EuAg3Au2 (Cmmm)

EuAg3Au2 was built from EuAu5 (P6/mmm) by replacing 60% of the Au by Ag in an ordered pattern.

Structure relaxed by PBEsol in the program VASP. Also run on that structure: r2SCAN (VASP). Relaxed separately: the machine-learned potential MACE-MPA-0.

Computing times, on virtual CPUs of a shared server
Method | k-points | One run
PBEsol (VASP) | 8×8×8 | 3.9 min on 8 CPUs
r2SCAN (VASP) | 8×8×8 | 51 min on 6 CPUs
MACE-MPA-0 | n/a | under 1 s on 1 CPU
One run is the wall time to compute the 6-atom cell from scratch, at fixed geometry with those k-points, plus any analysis of its bands, orbitals and charges, which differs between methods.

The density of states is a broadened average over interpolated bands, and can be 20% or more from the value at the Fermi level itself. The orbitals' densities at the program's own Fermi level add up to more than the PBEsol density of states. Two such values in three are over 10% too low, and some by half. PBEsol: Without U the 4f levels lie too near the Fermi level. r2SCAN: Without U the 4f levels lie too near the Fermi level. The spins were started parallel, and another order may lie lower. The k-mesh alone can make changes of about 3% in the density of states, so its trend here is hardly resolved.

data_EuAg3Au2
_symmetry_space_group_name_H-M 'Cmmm'
_symmetry_Int_Tables_number 65
_cell_length_a 5.552
_cell_length_b 9.551
_cell_length_c 4.58
_cell_angle_alpha 90
_cell_angle_beta 90
_cell_angle_gamma 90
loop_
_atom_site_label
_atom_site_fract_x
_atom_site_fract_y
_atom_site_fract_z
Eu1 0 0 0
Ag1 0 0.3345 0
Au1 0.25 0.25 0.5
Ag2 0 0.5 0.5

Property | Method and value
Formation energy (eV/atom) | PBEsol gives −0.296, MACE-MPA-0 gives −0.303
Spin moment per atom (μB) | PBEsol gives 1.18, r2SCAN gives 1.20
Volume per atom (Å³) | PBEsol gives 20.24, MACE-MPA-0 gives 21.85
Bulk modulus (GPa) | MACE-MPA-0 gives 71
Density of states within 0.4 eV of E_F (states/eV per atom) | PBEsol gives 1.02, r2SCAN gives 0.88

It has no band gap in PBEsol. Local-orbital PBE in the program PySCF disagrees on the density of states within 0.4 eV of E_F, giving 0.38 states/eV per atom.

At 0 K, MACE-MPA-0 finds a vibration that is very soft or unstable. Its PBEsol energy of mixing from EuAu5 and EuAg5 in the P6/mmm structure is −19 meV/atom.